Relaxed structures: Cu4O3

The amount of Ge in Cu4O3 was varied, by putting it in place of one O atom (site 2 of 2) in cells of 28 and 14 atoms. In each cell the atoms and the lattice relaxed.

Cu4O3 (I41/amd), spin-polarized, relaxed in HSE12:
{"group": "I4_1/amd", "origin": 2, "cell": {"a": 5.826, "c": 9.864}, "sites": [["Cu", "8c", 0, 0, 0], ["Cu", "8d", 0, 0, 0.5], ["O", "4b", 0, 0.25, 0.375], ["O", "8e", 0, 0.25, 0.1141]]}

Ge substituting for O (site 2 of 2) in Cu4O3 (I41/amd), 8.33% Ge, spin-polarized, relaxed in r2SCAN:
28
Lattice="-2.9722 2.9074 4.9414 2.9722 -2.9074 4.9414 6.0066 5.8767 0" pbc="T T T"
Cu -0.026 1.489 1.362
Cu 6.033 4.388 1.362
O 0 0 2.46
O 2.96 0.025 2.483
O 3.003 2.938 2.475
O 3.047 5.852 2.483
Cu 6.809 2.865 3.351
Cu -0.802 3.012 3.351
Cu 4.306 2.89 3.72
Cu 1.7 2.986 3.72
Cu 1.492 -0.014 3.777
Cu 4.515 5.891 3.777
O 5.694 2.861 4.848
O 0.312 3.016 4.848
O 0 0 5.072
O 3.002 -0.046 5.069
O 3.005 5.923 5.069
Cu 5.914 1.475 6.144
Cu 0.092 4.402 6.144
Cu 2.972 1.432 6.179
Cu 0.038 1.549 6.153
Cu 5.969 4.328 6.153
Cu 3.035 4.445 6.179
O 3.003 2.938 7.243
Ge 0 0 7.886
Cu 1.506 2.89 8.62
Cu 4.5 2.986 8.62
O 3.003 2.938 9.816

Ge substituting for O (site 2 of 2) in Cu4O3 (I41/amd), 8.33% Ge, spin-polarized, relaxed in PBEsol:
28
Lattice="-2.9701 2.8592 4.8699 2.9701 -2.8592 4.8699 6.092 5.8708 0" pbc="T T T"
Cu -0.018 1.454 1.343
Cu 6.11 4.417 1.343
O 3.046 2.935 2.427
O 0 0 2.461
O 2.965 0.078 2.464
O 3.127 5.793 2.464
Cu 6.84 2.847 3.224
Cu -0.748 3.024 3.224
Cu 4.336 2.905 3.694
Cu 1.756 2.966 3.694
Cu 1.5 -0.041 3.751
Cu 4.592 5.912 3.751
O 5.77 2.906 4.765
O 0.322 2.964 4.765
O 3.034 -0.06 4.976
O 0 0 5.029
O 3.058 5.931 4.976
Cu 2.999 1.447 6.025
Cu 5.946 1.529 6.045
Cu 0.146 4.342 6.045
Cu 3.093 4.424 6.025
Cu 0.065 1.511 6.122
Cu 6.027 4.36 6.122
O 3.046 2.935 7.094
Ge 0 0 7.939
Cu 1.557 2.857 8.465
Cu 4.535 3.014 8.465
O 3.046 2.935 9.662

Ge substituting for O (site 2 of 2) in Cu4O3 (I41/amd), 8.33% Ge, spin-polarized, relaxed in r2SCAN+D3(BJ):
28
Lattice="-2.9522 2.8819 4.9371 2.9522 -2.8819 4.9371 5.9679 5.827 0" pbc="T T T"
Cu -0.022 1.472 1.351
Cu 5.99 4.355 1.351
O 0 0 2.459
O 2.938 0.023 2.482
O 2.984 2.914 2.476
O 3.03 5.804 2.482
Cu 6.744 2.841 3.322
Cu -0.776 2.986 3.322
Cu 4.271 2.871 3.734
Cu 1.697 2.956 3.734
Cu 1.481 -0.015 3.773
Cu 4.487 5.842 3.773
O 5.666 2.848 4.848
O 0.302 2.979 4.848
O 0 0 5.063
O 2.987 -0.048 5.054
O 2.981 5.875 5.054
Cu 5.88 1.466 6.14
Cu 0.088 4.361 6.14
Cu 2.955 1.424 6.162
Cu 0.033 1.524 6.16
Cu 5.935 4.303 6.16
Cu 3.013 4.403 6.162
O 2.984 2.914 7.241
Ge 0 0 7.916
Cu 1.498 2.863 8.611
Cu 4.47 2.964 8.611
O 2.984 2.914 9.81

Ge substituting for O (site 2 of 2) in Cu4O3 (I41/amd), 8.33% Ge, spin-polarized, relaxed in HSE06:
28
Lattice="-3.0001 2.9427 4.9547 3.0001 -2.9427 4.9547 6.0453 5.9301 0" pbc="T T T"
Cu -0.018 1.471 1.332
Cu 6.064 4.459 1.332
O 3.023 2.965 2.448
O 0 0 2.493
O 2.986 0.018 2.49
O 3.059 5.912 2.49
Cu 6.935 2.912 3.513
Cu -0.889 3.018 3.513
Cu 4.336 2.906 3.683
Cu 1.71 3.024 3.683
Cu 1.512 -0.022 3.79
Cu 4.534 5.952 3.79
O 5.675 2.849 4.865
O 0.37 3.081 4.865
O 3.024 -0.053 5.071
O 0 0 5.107
O 3.022 5.983 5.071
Cu 0.045 1.595 6.139
Cu 6 4.336 6.139
Cu 2.992 1.443 6.198
Cu 5.95 1.475 6.154
Cu 0.095 4.455 6.154
Cu 3.053 4.487 6.198
O 3.023 2.965 7.28
Ge 0 0 7.809
Cu 1.517 2.926 8.642
Cu 4.528 3.004 8.642
O 3.023 2.965 9.838

Ge substituting for O (site 2 of 2) in Cu4O3 (I41/amd), 8.33% Ge, spin-polarized, relaxed in HSE12:
28
Lattice="-2.9951 2.935 4.9567 2.9951 -2.935 4.9567 6.0295 5.9085 0" pbc="T T T"
Cu -0.015 1.462 1.325
Cu 6.044 4.447 1.325
O 3.015 2.954 2.445
O 0 0 2.497
O 2.98 0.014 2.491
O 3.049 5.895 2.491
Cu 6.925 2.903 3.537
Cu -0.896 3.006 3.537
Cu 4.322 2.898 3.682
Cu 1.707 3.01 3.682
Cu 1.51 -0.023 3.791
Cu 4.52 5.931 3.791
O 5.652 2.837 4.868
O 0.378 3.072 4.868
O 3.018 -0.054 5.068
O 0 0 5.108
O 3.012 5.963 5.068
Cu 0.045 1.59 6.14
Cu 5.984 4.319 6.14
Cu 2.987 1.439 6.198
Cu 5.935 1.469 6.157
Cu 0.094 4.439 6.157
Cu 3.043 4.469 6.198
O 3.015 2.954 7.288
Ge 0 0 7.803
Cu 1.514 2.918 8.646
Cu 4.515 2.991 8.646
O 3.015 2.954 9.843

Ge substituting for O (site 2 of 2) in Cu4O3 (I41/amd), 16.7% Ge, spin-polarized, relaxed in r2SCAN:
14
Lattice="-5.9721 0 -0.0036 0 -5.8053 0 -2.982 -2.9026 5.0302" pbc="T T T"
O -5.915 -2.895 0.06
O -2.865 -2.895 0.073
Cu -5.88 -4.377 1.184
Cu -2.845 -4.391 1.239
Cu -5.88 -1.413 1.184
Cu -2.845 -1.399 1.239
O -5.898 -5.798 2.39
O -2.861 -5.798 2.502
Ge -3.253 -2.895 2.988
Cu -5.525 -2.895 3.069
Cu -7.347 -5.798 3.797
Cu -4.402 -5.798 3.758
Cu -7.559 -2.895 4.46
O -5.756 -2.895 4.904

Ge substituting for O (site 2 of 2) in Cu4O3 (I41/amd), 16.7% Ge, spin-polarized, relaxed in PBEsol:
14
Lattice="-5.9838 0 0.0105 0 -5.6854 0 -2.9996 -2.8427 5.0411" pbc="T T T"
O -5.935 -2.835 0.041
O -2.877 -2.835 0.04
Cu -5.895 -4.285 1.185
Cu -2.863 -4.282 1.249
Cu -5.895 -1.385 1.185
Cu -2.863 -1.388 1.249
O -5.93 -5.678 2.408
O -2.877 -5.678 2.521
Cu -5.565 -2.835 3.084
Ge -3.269 -2.835 3.06
Cu -7.375 -5.678 3.81
Cu -4.43 -5.678 3.75
Cu -7.549 -2.835 4.532
O -5.72 -2.835 4.918

Ge substituting for O (site 2 of 2) in Cu4O3 (I41/amd), 16.7% Ge, spin-polarized, relaxed in r2SCAN+D3(BJ):
14
Lattice="-5.8923 0 0.027 0 -5.7439 0 -2.9679 -2.872 5.0607" pbc="T T T"
O -5.826 -2.864 0.077
O -2.821 -2.864 0.078
Cu -5.811 -4.332 1.212
Cu -5.811 -1.397 1.212
Cu -2.801 -4.337 1.26
Cu -2.801 -1.391 1.26
O -5.842 -5.736 2.428
O -2.837 -5.736 2.52
Ge -3.239 -2.864 3.021
Cu -5.512 -2.864 3.106
Cu -7.266 -5.736 3.844
Cu -4.364 -5.736 3.785
Cu -7.482 -2.864 4.543
O -5.665 -2.864 4.953

Ge substituting for O (site 2 of 2) in Cu4O3 (I41/amd), 16.7% Ge, spin-polarized, relaxed in HSE06:
14
Lattice="-6.0779 0 -0.016 0 -5.9296 0 -3.0243 -2.9648 4.983" pbc="T T T"
O -6.043 -2.957 0.066
O -2.937 -2.957 0.099
Cu -6.01 -4.491 1.173
Cu -2.91 -4.515 1.214
Cu -6.01 -1.423 1.173
Cu -2.91 -1.399 1.214
O -6.015 -5.922 2.412
O -2.923 -5.922 2.51
Ge -3.255 -2.957 2.891
Cu -5.474 -2.957 3.033
Cu -7.503 -5.922 3.774
Cu -4.482 -5.922 3.752
Cu -7.623 -2.957 4.275
O -5.89 -2.957 4.85

Ge substituting for O (site 2 of 2) in Cu4O3 (I41/amd), 16.7% Ge, spin-polarized, relaxed in HSE12:
14
Lattice="-6.0571 0 -0.0346 0 -5.8913 0 -2.9983 -2.9456 4.9926" pbc="T T T"
O -6.032 -2.938 0.035
O -2.941 -2.938 0.054
Cu -5.999 -4.455 1.156
Cu -2.903 -4.475 1.207
Cu -5.999 -1.421 1.156
Cu -2.903 -1.4 1.207
O -5.989 -5.883 2.393
O -2.91 -5.883 2.501
Ge -3.207 -2.938 2.94
Cu -5.436 -2.938 3.033
Cu -4.463 -5.883 3.74
Cu -7.472 -5.883 3.75
Cu -7.56 -2.938 4.304
O -5.823 -2.938 4.867
